Relaxed structures: Ti2NbSn

In Ti2NbSn, one Sn atom in 8 was replaced by Al, As or In. All runs used one cell of 32 atoms, in which the atoms and the lattice relaxed.

Ti2NbSn (Fm-3m), relaxed in r2SCAN+D3(BJ):
{"group": "Fm-3m", "cell": {"a": 6.533}, "sites": [["Nb", "4a", 0, 0, 0], ["Sn", "4b", 0, 0, 0.5], ["Ti", "8c", 0.25, 0.25, 0.25]]}

Ti2NbSn (Fm-3m), relaxed in HSE06:
{"group": "Fm-3m", "cell": {"a": 6.55}, "sites": [["Nb", "4a", 0, 0, 0], ["Sn", "4b", 0, 0, 0.5], ["Ti", "8c", 0.25, 0.25, 0.25]]}

Ti2NbSn (Fm-3m), relaxed in HISS:
{"group": "Fm-3m", "cell": {"a": 6.531}, "sites": [["Nb", "4a", 0, 0, 0], ["Sn", "4b", 0, 0, 0.5], ["Ti", "8c", 0.25, 0.25, 0.25]]}

Al substituting for Sn in Ti2NbSn (Fm-3m), 1 in 8, relaxed in r2SCAN:
{"group": "Fm-3m", "cell": {"a": 13.117}, "sites": [["Al", "4b", 0, 0, 0.5], ["Nb", "8c", 0.25, 0.25, 0.25], ["Nb", "24e", 0, 0, 0.2502], ["Sn", "4a", 0, 0, 0], ["Sn", "24d", 0, 0.25, 0.25], ["Ti", "32f", 0.1226, 0.1226, 0.3774], ["Ti", "32f", 0.1249, 0.1249, 0.1249]]}

Al substituting for Sn in Ti2NbSn (Fm-3m), 1 in 8, relaxed in PBEsol:
{"group": "Fm-3m", "cell": {"a": 13.005}, "sites": [["Al", "4b", 0, 0, 0.5], ["Nb", "8c", 0.25, 0.25, 0.25], ["Nb", "24e", 0, 0, 0.2502], ["Sn", "4a", 0, 0, 0], ["Sn", "24d", 0, 0.25, 0.25], ["Ti", "32f", 0.1227, 0.1227, 0.3773], ["Ti", "32f", 0.1249, 0.1249, 0.1249]]}

Al substituting for Sn in Ti2NbSn (Fm-3m), 1 in 8, relaxed in r2SCAN+D3(BJ):
{"group": "Fm-3m", "cell": {"a": 13.034}, "sites": [["Al", "4b", 0, 0, 0.5], ["Nb", "8c", 0.25, 0.25, 0.25], ["Nb", "24e", 0, 0, 0.2502], ["Sn", "4a", 0, 0, 0], ["Sn", "24d", 0, 0.25, 0.25], ["Ti", "32f", 0.1226, 0.1226, 0.3774], ["Ti", "32f", 0.1249, 0.1249, 0.1249]]}

Al substituting for Sn in Ti2NbSn (Fm-3m), 1 in 8, relaxed in HSE06:
{"group": "Fm-3m", "cell": {"a": 13.07}, "sites": [["Al", "4b", 0, 0, 0.5], ["Nb", "8c", 0.25, 0.25, 0.25], ["Nb", "24e", 0, 0, 0.25], ["Sn", "4a", 0, 0, 0], ["Sn", "24d", 0, 0.25, 0.25], ["Ti", "32f", 0.1224, 0.1224, 0.3776], ["Ti", "32f", 0.1248, 0.1248, 0.1248]]}

As substituting for Sn in Ti2NbSn (Fm-3m), 1 in 8, relaxed in r2SCAN:
{"group": "Fm-3m", "cell": {"a": 13.088}, "sites": [["As", "4b", 0, 0, 0.5], ["Nb", "8c", 0.25, 0.25, 0.25], ["Nb", "24e", 0, 0, 0.2504], ["Sn", "4a", 0, 0, 0], ["Sn", "24d", 0, 0.25, 0.25], ["Ti", "32f", 0.1224, 0.1224, 0.3776], ["Ti", "32f", 0.1248, 0.1248, 0.1248]]}

As substituting for Sn in Ti2NbSn (Fm-3m), 1 in 8, relaxed in PBEsol:
{"group": "Fm-3m", "cell": {"a": 12.975}, "sites": [["As", "4b", 0, 0, 0.5], ["Nb", "8c", 0.25, 0.25, 0.25], ["Nb", "24e", 0, 0, 0.2505], ["Sn", "4a", 0, 0, 0], ["Sn", "24d", 0, 0.25, 0.25], ["Ti", "32f", 0.1222, 0.1222, 0.3778], ["Ti", "32f", 0.1248, 0.1248, 0.1248]]}

As substituting for Sn in Ti2NbSn (Fm-3m), 1 in 8, relaxed in r2SCAN+D3(BJ):
{"group": "Fm-3m", "cell": {"a": 13.003}, "sites": [["As", "4b", 0, 0, 0.5], ["Nb", "8c", 0.25, 0.25, 0.25], ["Nb", "24e", 0, 0, 0.2504], ["Sn", "4a", 0, 0, 0], ["Sn", "24d", 0, 0.25, 0.25], ["Ti", "32f", 0.1223, 0.1223, 0.3777], ["Ti", "32f", 0.1248, 0.1248, 0.1248]]}

As substituting for Sn in Ti2NbSn (Fm-3m), 1 in 8, relaxed in HSE06:
{"group": "Fm-3m", "cell": {"a": 13.038}, "sites": [["As", "4b", 0, 0, 0.5], ["Nb", "8c", 0.25, 0.25, 0.25], ["Nb", "24e", 0, 0, 0.2505], ["Sn", "4a", 0, 0, 0], ["Sn", "24d", 0, 0.25, 0.25], ["Ti", "32f", 0.1224, 0.1224, 0.3776], ["Ti", "32f", 0.1248, 0.1248, 0.1248]]}

In substituting for Sn in Ti2NbSn (Fm-3m), 1 in 8, relaxed in r2SCAN:
{"group": "Fm-3m", "cell": {"a": 13.154}, "sites": [["In", "4b", 0, 0, 0.5], ["Nb", "8c", 0.25, 0.25, 0.25], ["Nb", "24e", 0, 0, 0.2493], ["Sn", "4a", 0, 0, 0], ["Sn", "24d", 0, 0.25, 0.25], ["Ti", "32f", 0.1248, 0.1248, 0.3752], ["Ti", "32f", 0.1251, 0.1251, 0.1251]]}

In substituting for Sn in Ti2NbSn (Fm-3m), 1 in 8, relaxed in PBEsol:
{"group": "Fm-3m", "cell": {"a": 13.04}, "sites": [["In", "4b", 0, 0, 0.5], ["Nb", "8c", 0.25, 0.25, 0.25], ["Nb", "24e", 0, 0, 0.2493], ["Sn", "4a", 0, 0, 0], ["Sn", "24d", 0, 0.25, 0.25], ["Ti", "32f", 0.1247, 0.1247, 0.3753], ["Ti", "32f", 0.1251, 0.1251, 0.1251]]}

In substituting for Sn in Ti2NbSn (Fm-3m), 1 in 8, relaxed in r2SCAN+D3(BJ):
{"group": "Fm-3m", "cell": {"a": 13.07}, "sites": [["In", "4b", 0, 0, 0.5], ["Nb", "8c", 0.25, 0.25, 0.25], ["Nb", "24e", 0, 0, 0.2493], ["Sn", "4a", 0, 0, 0], ["Sn", "24d", 0, 0.25, 0.25], ["Ti", "32f", 0.1248, 0.1248, 0.3752], ["Ti", "32f", 0.1251, 0.1251, 0.1251]]}

In substituting for Sn in Ti2NbSn (Fm-3m), 1 in 8, relaxed in HSE06:
{"group": "Fm-3m", "cell": {"a": 13.107}, "sites": [["In", "4b", 0, 0, 0.5], ["Nb", "8c", 0.25, 0.25, 0.25], ["Nb", "24e", 0, 0, 0.2493], ["Sn", "4a", 0, 0, 0], ["Sn", "24d", 0, 0.25, 0.25], ["Ti", "32f", 0.1249, 0.1249, 0.3751], ["Ti", "32f", 0.1251, 0.1251, 0.1251]]}

In substituting for Sn in Ti2NbSn (Fm-3m), 1 in 8, relaxed in HISS:
{"group": "Fm-3m", "cell": {"a": 13.07}, "sites": [["In", "4b", 0, 0, 0.5], ["Nb", "8c", 0.25, 0.25, 0.25], ["Nb", "24e", 0, 0, 0.2492], ["Sn", "4a", 0, 0, 0], ["Sn", "24d", 0, 0.25, 0.25], ["Ti", "32f", 0.125, 0.125, 0.375], ["Ti", "32f", 0.1252, 0.1252, 0.1252]]}
